Relaxed structures: LuFe4Ge2

Films of LuFe4Ge2 with (100) faces were cut to different thicknesses. Each has the bulk's composition, and bare surfaces. The in-plane lattice was held at the bulk's, and all atoms relaxed.

LuFe4Ge2 (P42/mnm), spin-polarized, relaxed in PBEsol:
{"group": "P4_2/mnm", "cell": {"a": 7.033, "c": 3.755}, "sites": [["Fe", "8i", 0.0867, 0.3597, 0.5], ["Ge", "4f", 0.2172, 0.7828, 0.5], ["Lu", "2a", 0, 0, 0]]}

The (100) surface of LuFe4Ge2 (P42/mnm), 3.5 Å film, spin-polarized, relaxed in PBEsol:
7
Lattice="7.033 0 0 0 3.7548 0 0 0 16.0546" pbc="T T F"
Ge 5.398 1.877 6.56
Fe 2.805 1.877 7.184
Fe 4.349 0 7.356
Lu 0 0 8.027
Fe 2.684 0 8.698
Fe 4.228 1.877 8.87
Ge 1.635 1.877 9.495

The (100) surface of LuFe4Ge2 (P42/mnm), 7.0 Å film, spin-polarized, relaxed in PBEsol:
14
Lattice="7.033 0 0 0 3.7548 0 0 0 19.5706" pbc="T T F"
Ge 5.237 1.877 6.384
Fe 4.196 0 7.282
Fe 2.79 1.877 7.411
Lu 6.931 0 7.952
Fe 4.593 1.877 8.738
Fe 2.895 0 9.105
Ge 1.49 1.877 9.413
Ge 5.006 0 10.158
Fe 6.411 1.877 10.466
Fe 1.076 0 10.833
Lu 3.414 1.877 11.619
Fe 6.306 0 12.159
Fe 0.68 1.877 12.289
Ge 1.721 0 13.186

The (100) surface of LuFe4Ge2 (P42/mnm), 10.5 Å film, spin-polarized, relaxed in PBEsol:
21
Lattice="7.033 0 0 0 3.7548 0 0 0 23.0866" pbc="T T F"
Ge 5.312 1.877 6.408
Fe 4.262 0 7.323
Fe 2.79 1.877 7.445
Lu 0.025 0 7.903
Fe 4.617 1.877 8.731
Fe 2.903 0 9.104
Ge 1.497 1.877 9.471
Ge 5.113 0 10.065
Fe 6.456 1.877 10.53
Fe 0.958 0 10.876
Lu 3.516 1.877 11.543
Fe 6.075 0 12.21
Fe 0.577 1.877 12.557
Ge 1.92 0 13.022
Ge 5.536 1.877 13.615
Fe 4.13 0 13.982
Fe 2.416 1.877 14.356
Lu 7.008 0 15.184
Fe 4.243 1.877 15.641
Fe 2.771 0 15.764
Ge 1.721 1.877 16.679
